Relaxed structures: TaIrCo2

The amount of Ti in TaIrCo2 was varied, by putting it in place of one Ta atom in cells of 32 and 16 atoms. In each cell the atoms and the lattice relaxed.

Ti substituting for Ta in TaIrCo2 (P4/mmm), 12.5% Ti, relaxed in PBEsol (Quantum ESPRESSO):
{"group": "I4/mmm", "cell": {"a": 7.416, "c": 14.644}, "sites": [["Co", "16n", 0, 0.249, 0.1247], ["Co", "16n", 0, 0.2501, 0.3751], ["Ir", "8f", 0.25, 0.25, 0.25], ["Ir", "8h", 0.2479, 0.2479, 0], ["Ta", "2b", 0, 0, 0.5], ["Ta", "4c", 0, 0.5, 0], ["Ta", "4d", 0, 0.5, 0.25], ["Ta", "4e", 0, 0, 0.2499], ["Ti", "2a", 0, 0, 0]]}

Ti substituting for Ta in TaIrCo2 (P4/mmm), 25% Ti, relaxed in PBEsol (Quantum ESPRESSO):
{"group": "I4/mmm", "cell": {"a": 7.399, "c": 7.313}, "sites": [["Co", "16n", 0, 0.249, 0.2495], ["Ir", "8h", 0.2478, 0.2478, 0], ["Ta", "2b", 0, 0, 0.5], ["Ta", "4c", 0, 0.5, 0], ["Ti", "2a", 0, 0, 0]]}

Ti substituting for Ta in TaIrCo2 (P4/mmm), 25% Ti, relaxed in r2SCAN (GPAW):
{"group": "I4/mmm", "cell": {"a": 7.432, "c": 7.388}, "sites": [["Co", "16n", 0, 0.2492, 0.2495], ["Ir", "8h", 0.248, 0.248, 0], ["Ta", "2b", 0, 0, 0.5], ["Ta", "4c", 0, 0.5, 0], ["Ti", "2a", 0, 0, 0]]}
